Relaxed structures: Ge3Si11

One point defect at a time was put into Ge3Si11: Si vacancy (site 9 of 11); Si vacancy (site 10 of 11); Ge vacancy (site 3 of 3). The perfect cell has 56 atoms. Its lattice was held, and the atoms relaxed.

A neutral Si vacancy (site 9 of 11) in Ge3Si11 (Cm), 56-atom cell, relaxed in r2SCAN:
55
Lattice="1.0857 -7.758 -5.3789 -1.0857 -7.758 5.3789 -12.7786 1.9395 -5.3833" pbc="T T T"
Si -10.029 -5.817 -9.047
Si -12.192 -5.82 -8.064
Si -8.329 -5.814 -7.351
Si -12.497 -3.88 -6.757
Si -4.319 -5.814 -6.409
Ge -8.73 -7.75 -6
Ge -8.722 -3.879 -5.997
Si -4.836 -7.753 -5.169
Si -4.84 -3.878 -5.169
Si -11.026 -11.638 -5.031
Si -10.934 -7.748 -5.015
Si -10.921 -3.883 -5.005
Si -10.936 -0.007 -5.001
Si -1.056 -7.755 -4.396
Ge -7.041 -11.651 -4.218
Ge -7.05 -7.753 -4.221
Ge -7.049 -3.879 -4.216
Si -11.166 -9.692 -3.685
Si -11.185 -5.814 -3.664
Si -11.178 -1.951 -3.661
Ge -3.252 -11.961 -3.465
Ge -3.234 -7.859 -3.395
Ge -3.243 -3.775 -3.395
Si -7.32 -9.704 -2.852
Si -7.36 -5.817 -2.869
Si -7.136 -13.575 -2.782
Si -7.325 -1.933 -2.843
Si -13.308 -9.693 -2.689
Si -3.533 -9.897 -2.087
Si -3.534 -5.818 -2.084
Si -3.534 -1.739 -2.083
Si -9.513 -9.693 -1.981
Si -9.541 -5.82 -1.967
Si -9.524 -1.947 -1.971
Si 0.05 -13.579 -1.37
Si 0.24 -9.703 -1.367
Si 0.237 -1.933 -1.357
Si -5.72 -5.819 -1.189
Si -5.682 -9.727 -1.142
Si -5.685 -1.909 -1.137
Ge -9.823 -7.76 -0.593
Ge -9.876 -3.884 -0.602
Si -2.198 -13.579 -0.379
Si -1.917 -9.729 -0.382
Si -1.869 -5.82 -0.414
Si -1.919 -1.909 -0.376
Si -5.929 -7.745 0.149
Si -5.947 -3.894 0.145
Si -2.153 -7.746 0.92
Si -2.156 -3.896 0.922
Si -2.159 -11.64 0.977
Ge -8.099 -7.747 1.171
Ge -4.327 -7.435 1.916
Si -0.583 -7.747 2.684
Si -0.58 -3.896 2.684

A neutral Si vacancy (site 9 of 11) in Ge3Si11 (Cm), 56-atom cell, relaxed in PBEsol:
55
Lattice="1.085 -7.7515 -5.3649 -1.085 -7.7515 5.3649 -12.7471 1.9379 -5.3646" pbc="T T T"
Si -9.991 -5.811 -9.022
Si -12.158 -5.807 -8.049
Si -8.271 -5.808 -7.342
Si -4.146 -5.809 -6.416
Ge -8.707 -7.739 -5.987
Ge -8.698 -3.877 -5.985
Si -4.796 -7.726 -5.17
Si -4.801 -3.895 -5.169
Si -11.035 -11.63 -5.028
Si -10.915 -7.735 -5.009
Si -10.897 -3.88 -4.99
Si -10.922 -0.011 -4.987
Si -1.054 -7.73 -4.404
Ge -7.02 -11.646 -4.204
Ge -7.014 -7.736 -4.22
Ge -7.014 -3.884 -4.215
Si -11.142 -9.683 -3.68
Si -11.166 -5.809 -3.648
Si -11.16 -1.953 -3.643
Ge -3.26 -12.008 -3.387
Ge -3.217 -7.857 -3.377
Ge -3.23 -3.766 -3.378
Si -7.338 -5.812 -2.851
Si -7.287 -9.688 -2.842
Si -7.295 -1.94 -2.829
Si -7.058 -13.562 -2.747
Si -13.283 -9.692 -2.689
Si -3.523 -9.897 -2.087
Si -3.525 -5.812 -2.078
Si -3.525 -1.728 -2.081
Si -9.484 -9.679 -1.986
Si -9.52 -5.816 -1.96
Si -9.496 -1.951 -1.969
Si -0.011 -13.569 -1.371
Si 0.223 -9.688 -1.372
Si 0.272 -5.814 -1.371
Si 0.219 -1.938 -1.36
Si -5.7 -5.815 -1.17
Si -5.658 -9.715 -1.127
Si -5.661 -1.911 -1.122
Ge -9.804 -7.756 -0.581
Ge -9.872 -3.882 -0.592
Si -2.314 -13.569 -0.452
Si -1.926 -9.717 -0.375
Si -1.874 -5.815 -0.401
Si -1.93 -1.912 -0.368
Si -5.892 -7.74 0.174
Si -5.916 -3.891 0.168
Si -2.175 -7.74 0.93
Si -2.18 -3.894 0.933
Si -2.161 -11.649 0.953
Ge -8.068 -7.738 1.176
Ge -4.33 -7.37 1.984
Si -0.597 -7.738 2.679
Si -0.594 -3.897 2.68

A neutral Si vacancy (site 10 of 11) in Ge3Si11 (Cm), 56-atom cell, relaxed in r2SCAN:
55
Lattice="1.0857 -7.758 -5.3789 -1.0857 -7.758 5.3789 -12.7786 1.9395 -5.3833" pbc="T T T"
Si -10.055 -5.818 -9.06
Si -12.207 -5.82 -8.096
Si -8.427 -5.823 -7.352
Si -4.608 -5.822 -6.525
Ge -8.768 -7.752 -5.979
Ge -8.76 -3.894 -5.974
Si -4.894 -7.757 -5.215
Si -4.859 -3.877 -5.197
Si -10.93 -11.636 -5.007
Si -10.983 -7.749 -5.015
Si -10.981 -3.895 -5.016
Si -10.898 0.003 -5.003
Si -1.044 -7.757 -4.429
Ge -7.041 -11.63 -4.222
Ge -7.072 -7.759 -4.208
Ge -7.053 -3.889 -4.209
Si -11.176 -9.691 -3.671
Si -11.397 -5.821 -3.69
Si -11.174 -1.946 -3.681
Ge -3.253 -7.758 -3.482
Ge -3.218 -11.669 -3.444
Ge -3.22 -3.847 -3.438
Si -7.316 -13.575 -2.855
Si -7.324 -1.933 -2.856
Si -7.331 -9.697 -2.83
Si -7.397 -5.827 -2.842
Si -3.509 -9.69 -2.1
Si -3.532 -5.828 -2.103
Si -3.501 -13.58 -2.041
Si -9.526 -9.707 -1.967
Si -9.637 -5.819 -2.003
Si -9.526 -1.926 -1.983
Si -3.498 -1.929 -2.042
Si 0.231 -9.693 -1.397
Si 0.225 -5.829 -1.395
Si 0.212 -13.574 -1.338
Si 0.23 -1.941 -1.332
Si -5.663 -9.688 -1.132
Si -5.7 -5.832 -1.145
Si -5.696 -1.932 -1.148
Ge -9.777 -7.757 -0.602
Ge -9.834 -3.872 -0.621
Si -1.891 -9.471 -0.416
Si -1.907 -6.047 -0.417
Si -1.908 -13.486 -0.322
Si -1.898 -2.026 -0.323
Si -5.732 -7.755 0.245
Si -5.939 -3.883 0.171
Si -2.128 -11.464 0.947
Si -2.127 -4.051 0.942
Ge -8.013 -7.754 1.171
Ge -3.923 -7.752 2.042
Si -0.553 -11.608 2.692
Si -0.888 -7.759 2.685
Si -0.551 -3.909 2.685

A neutral Si vacancy (site 10 of 11) in Ge3Si11 (Cm), 56-atom cell, relaxed in PBEsol:
55
Lattice="1.085 -7.7515 -5.3649 -1.085 -7.7515 5.3649 -12.7471 1.9379 -5.3646" pbc="T T T"
Si -10.033 -5.814 -9.035
Si -12.178 -5.816 -8.063
Si -8.406 -5.819 -7.334
Si -4.587 -5.82 -6.509
Ge -8.753 -7.746 -5.956
Ge -8.747 -3.893 -5.95
Si -4.877 -7.75 -5.196
Si -4.831 -3.879 -5.175
Si -10.916 -11.632 -5.003
Si -10.972 -7.744 -5.001
Si -10.972 -3.893 -5.001
Si -10.878 0.008 -4.998
Si -1.034 -7.75 -4.422
Ge -7.016 -11.616 -4.216
Ge -7.053 -7.753 -4.191
Ge -7.029 -3.89 -4.198
Si -11.163 -9.691 -3.66
Si -11.406 -5.818 -3.683
Si -11.161 -1.938 -3.673
Ge -3.237 -7.752 -3.464
Ge -3.191 -11.653 -3.42
Ge -3.192 -3.847 -3.416
Si -7.296 -13.563 -2.846
Si -7.309 -9.692 -2.81
Si -7.388 -5.821 -2.822
Si -7.302 -1.928 -2.847
Si 0.519 -3.853 -2.675
Si -3.476 -9.675 -2.064
Si -3.505 -5.828 -2.074
Si -3.482 -13.584 -2.044
Si -9.508 -9.704 -1.965
Si -9.635 -5.815 -2.009
Si -9.506 -1.92 -1.987
Si -3.475 -1.91 -2.046
Si 0.201 -9.682 -1.387
Si 0.193 -5.83 -1.384
Si 0.222 -1.927 -1.348
Si -5.636 -9.68 -1.12
Si -5.68 -5.826 -1.138
Si -5.67 -1.923 -1.149
Ge -9.75 -7.75 -0.599
Ge -9.816 -3.868 -0.622
Si -1.916 -6.138 -0.351
Si -1.904 -13.466 -0.317
Si -1.892 -9.363 -0.342
Si -1.892 -2.033 -0.317
Si -5.907 -3.872 0.177
Si -5.685 -7.746 0.256
Si -2.114 -11.426 0.931
Si -2.115 -4.075 0.925
Ge -7.974 -7.746 1.163
Ge -3.823 -7.743 2.009
Si -0.958 -7.759 2.609
Si -0.565 -3.904 2.681
Si -0.885 -5.829 4.007

A neutral Ge vacancy (site 3 of 3) in Ge3Si11 (Cm), 56-atom cell, spin-polarized, relaxed in r2SCAN:
55
Lattice="1.0857 -7.758 -5.3789 -1.0857 -7.758 5.3789 -12.7786 1.9395 -5.3833" pbc="T T T"
Si -10.05 -5.815 -9.059
Si -12.189 -5.819 -8.038
Si -8.404 -5.826 -7.364
Si -4.595 -5.843 -6.469
Ge -8.756 -7.752 -5.991
Ge -8.736 -3.897 -5.973
Si -4.839 -3.841 -5.197
Si -4.921 -7.756 -5.146
Si -10.94 -11.634 -5.026
Si -10.955 -7.761 -4.995
Si -10.944 -3.886 -4.993
Si -10.881 0.008 -5.016
Si -1.017 -7.757 -4.357
Ge -7.027 -11.639 -4.216
Ge -7.099 -7.758 -4.191
Ge -7.03 -3.877 -4.204
Si -11.173 -9.703 -3.662
Si -11.297 -5.824 -3.675
Si -11.16 -1.931 -3.675
Ge -3.242 -11.912 -3.429
Ge -3.24 -7.759 -3.432
Ge -3.243 -3.605 -3.423
Si -7.274 -13.588 -2.837
Si -7.343 -9.7 -2.842
Si -7.384 -5.82 -2.848
Si -7.278 -1.921 -2.837
Si 0.529 -3.875 -2.688
Si -3.528 -9.837 -2.142
Si -3.539 -5.684 -2.142
Si -3.546 -14.008 -2.018
Si -9.52 -9.708 -1.955
Si -9.587 -5.817 -1.974
Si -9.5 -1.922 -1.989
Si -3.533 -1.51 -2.012
Si 0.25 -9.699 -1.36
Si 0.251 -5.822 -1.354
Si -5.66 -9.696 -1.172
Si -5.683 -5.82 -1.181
Si -5.678 -1.91 -1.091
Ge -9.716 -7.758 -0.573
Ge -9.822 -3.865 -0.612
Si -1.93 -9.703 -0.429
Si -1.935 -5.818 -0.43
Si -1.931 -13.601 -0.34
Si -1.909 -1.913 -0.334
Si -5.538 -7.754 0.185
Si -5.923 -3.916 0.174
Si -2.507 -7.762 0.803
Si -2.161 -11.601 0.948
Si -2.157 -3.917 0.943
Ge -7.872 -7.755 1.181
Si -0.782 -7.76 2.614
Si -0.55 -3.883 2.681
Si -0.851 -9.684 4.017
Si -0.884 -5.828 4.008

A neutral Ge vacancy (site 3 of 3) in Ge3Si11 (Cm), 56-atom cell, spin-polarized, relaxed in PBEsol:
55
Lattice="1.085 -7.7515 -5.3649 -1.085 -7.7515 5.3649 -12.7471 1.9379 -5.3646" pbc="T T T"
Si -10.024 -5.809 -9.039
Si -12.157 -5.814 -8.014
Si -8.377 -5.82 -7.348
Si -4.554 -5.841 -6.461
Ge -8.738 -7.745 -5.973
Ge -8.715 -3.899 -5.946
Si -4.809 -3.844 -5.185
Si -4.898 -7.75 -5.137
Si -10.919 -11.621 -5.015
Si -10.937 -7.754 -4.973
Si -10.927 -3.886 -4.971
Si -10.852 0.008 -5.005
Si -1.012 -7.751 -4.355
Ge -6.994 -11.621 -4.199
Ge -7.078 -7.751 -4.179
Ge -6.998 -3.883 -4.184
Si -11.296 -5.82 -3.657
Si -11.138 -1.925 -3.663
Si -11.152 -9.699 -3.643
Ge -3.231 -11.919 -3.407
Ge -3.228 -7.753 -3.417
Ge -3.233 -3.587 -3.4
Si -7.243 -13.576 -2.826
Si -7.318 -9.686 -2.817
Si -7.368 -5.823 -2.824
Si -7.247 -1.918 -2.826
Si 0.517 -3.879 -2.681
Si -3.525 -14.059 -2.071
Si -3.52 -9.835 -2.137
Si -3.535 -5.675 -2.137
Si -3.509 -1.445 -2.065
Si -9.577 -5.813 -1.966
Si -9.472 -1.918 -1.987
Si -9.496 -9.702 -1.941
Si 0.235 -9.685 -1.352
Si 0.235 -5.825 -1.346
Si -5.664 -5.833 -1.155
Si -5.638 -9.671 -1.144
Si -5.634 -1.905 -1.099
Ge -9.677 -7.751 -0.559
Ge -9.796 -3.856 -0.605
Si -1.946 -13.593 -0.36
Si -1.942 -9.68 -0.413
Si -1.949 -5.83 -0.413
Si -1.92 -1.908 -0.354
Si -5.89 -3.907 0.17
Si -5.434 -7.747 0.256
Si -2.602 -7.756 0.831
Si -2.164 -11.597 0.937
Si -2.16 -3.907 0.931
Ge -7.813 -7.748 1.182
Si -0.82 -7.754 2.597
Si -0.559 -3.872 2.672
Si -0.857 -9.676 4.001
Si -0.896 -5.822 3.989
